Relaxed structures: CaAu2Al

Films of CaAu2Al with (100) faces were cut to different thicknesses. Each has the bulk's composition, and bare surfaces. Indices refer to the conventional cell of the ordered crystal (Pnma). The in-plane lattice was held at the bulk's, and all atoms relaxed.

CaAu2Al (Pnma), relaxed in PBEsol:
{"group": "Pnma", "cell": {"a": 7.49, "b": 7.114, "c": 5.976}, "sites": [["Al", "4c", 0.1249, 0.25, 0.6477], ["Au", "8d", 0.1803, 0.5524, 0.4198], ["Ca", "4c", 0.0235, 0.75, 0.8487]]}

The (100) surface of CaAu2Al (Pnma), 3.7 Å film, relaxed in r2SCAN:
8
Lattice="7.1005 0 0 0 6.1317 0 0 0 15.7011" pbc="T T F"
Al 5.325 0.315 6.732
Au 0.37 5.05 6.939
Au 3.181 5.05 6.939
Ca 1.775 2.374 7.097
Ca 5.325 3.757 8.604
Au 3.92 1.081 8.762
Au 6.731 1.081 8.762
Al 1.775 5.816 8.969

The (100) surface of CaAu2Al (Pnma), 3.7 Å film, relaxed in PBEsol:
8
Lattice="7.1144 0 0 0 5.9765 0 0 0 15.7011" pbc="T T F"
Al 5.336 0.298 6.716
Au 0.385 4.918 6.941
Au 3.172 4.918 6.941
Ca 1.779 2.258 7.056
Ca 5.336 3.719 8.645
Au 3.942 1.058 8.76
Au 6.729 1.058 8.76
Al 1.779 5.678 8.985

The (100) surface of CaAu2Al (Pnma), 7.5 Å film, relaxed in r2SCAN:
16
Lattice="7.1005 0 0 0 6.1317 0 0 0 19.446" pbc="T T F"
Au 0.361 5.312 6.635
Au 3.189 5.312 6.635
Al 5.325 0.527 6.828
Ca 1.775 2.409 7.539
Ca 5.325 3.736 8.007
Al 1.775 5.467 8.735
Au 3.9 0.882 9.111
Au 6.751 0.882 9.111
Au 0.349 3.947 10.335
Au 3.201 3.947 10.335
Al 5.325 2.401 10.711
Ca 1.775 0.67 11.439
Ca 5.325 5.475 11.907
Al 1.775 3.593 12.619
Au 3.911 2.247 12.811
Au 6.739 2.247 12.811

The (100) surface of CaAu2Al (Pnma), 7.5 Å film, relaxed in PBEsol:
16
Lattice="7.1144 0 0 0 5.9765 0 0 0 19.446" pbc="T T F"
Au 0.378 5.242 6.625
Au 3.179 5.242 6.625
Al 5.336 0.581 6.828
Ca 1.779 2.286 7.505
Ca 5.336 3.717 8.056
Al 1.779 5.281 8.738
Au 3.921 0.779 9.145
Au 6.75 0.779 9.145
Au 0.364 3.767 10.301
Au 3.193 3.767 10.301
Al 5.336 2.293 10.708
Ca 1.779 0.729 11.39
Ca 5.336 5.274 11.941
Al 1.779 3.57 12.618
Au 3.935 2.253 12.821
Au 6.736 2.253 12.821

The (100) surface of CaAu2Al (Pnma), 11.2 Å film, relaxed in r2SCAN:
24
Lattice="7.1005 0 0 0 6.1317 0 0 0 23.191" pbc="T T F"
Au 0.388 5.168 6.71
Au 3.162 5.168 6.71
Al 5.325 0.321 6.877
Ca 1.775 2.179 7.436
Ca 5.325 3.494 7.94
Al 1.775 5.253 8.88
Au 3.887 0.679 9.152
Au 6.764 0.679 9.152
Au 0.363 3.477 10.172
Au 3.187 3.477 10.172
Al 5.325 2.135 10.781
Ca 1.775 0.957 11.531
Ca 5.325 5.174 11.66
Al 1.775 3.997 12.41
Au 3.913 2.654 13.019
Au 6.737 2.654 13.019
Au 0.337 5.452 14.039
Au 3.214 5.452 14.039
Al 5.325 0.878 14.311
Ca 1.775 2.637 15.251
Ca 5.325 3.953 15.755
Al 1.775 5.81 16.314
Au 3.938 0.964 16.481
Au 6.713 0.964 16.481

The (100) surface of CaAu2Al (Pnma), 11.2 Å film, relaxed in PBEsol:
24
Lattice="7.1144 0 0 0 5.9765 0 0 0 23.191" pbc="T T F"
Au 0.397 5.173 6.68
Au 3.16 5.173 6.68
Al 5.336 0.484 6.842
Ca 1.779 2.158 7.416
Ca 5.336 3.597 8.024
Al 1.779 5.145 8.849
Au 3.908 0.676 9.154
Au 6.763 0.676 9.154
Au 0.373 3.426 10.189
Au 3.184 3.426 10.189
Al 5.336 2.111 10.776
Ca 1.779 0.899 11.485
Ca 5.336 5.077 11.706
Al 1.779 3.865 12.415
Au 3.93 2.55 13.002
Au 6.742 2.55 13.002
Au 0.351 5.3 14.037
Au 3.206 5.3 14.037
Al 5.336 0.832 14.342
Ca 1.779 2.38 15.167
Ca 5.336 3.819 15.775
Al 1.779 5.492 16.349
Au 3.954 0.803 16.511
Au 6.717 0.803 16.511
